Relaxed structures: WMoTe4

In WMoTe4 at 4 GPa, every Mo atom was replaced by Nb, Hf, Re or Pt. Each began in the structure of WMoTe4, and the atoms and the lattice relaxed at 4 GPa within its symmetry.

WNbTe4 (P-6m2), at 4 GPa, relaxed in rev-vdW-DF2 (VASP):
{"group": "P-6m2", "cell": {"a": 3.536, "c": 13.33}, "sites": [["Nb", "1a", 0, 0, 0], ["Te", "2g", 0, 0, 0.3645], ["Te", "2h", "1/3", "2/3", 0.14], ["W", "1d", "1/3", "2/3", 0.5]]}

WHfTe4 (P-6m2), at 4 GPa, relaxed in rev-vdW-DF2 (VASP):
{"group": "P-6m2", "cell": {"a": 3.601, "c": 13.474}, "sites": [["Hf", "1a", 0, 0, 0], ["Te", "2g", 0, 0, 0.3678], ["Te", "2h", "1/3", "2/3", 0.1431], ["W", "1d", "1/3", "2/3", 0.5]]}

WReTe4 (P-6m2), at 4 GPa, spin-polarized, relaxed in rev-vdW-DF2 (VASP):
{"group": "P-6m2", "cell": {"a": 3.498, "c": 13.3}, "sites": [["Re", "1a", 0, 0, 0], ["Te", "2g", 0, 0, 0.3628], ["Te", "2h", "1/3", "2/3", 0.1331], ["W", "1d", "1/3", "2/3", 0.5]]}

WPtTe4 (P-6m2), at 4 GPa, relaxed in rev-vdW-DF2 (VASP):
{"group": "P-6m2", "cell": {"a": 3.557, "c": 13.007}, "sites": [["Pt", "1a", 0, 0, 0], ["Te", "2g", 0, 0, 0.3617], ["Te", "2h", "1/3", "2/3", 0.1351], ["W", "1d", "1/3", "2/3", 0.5]]}
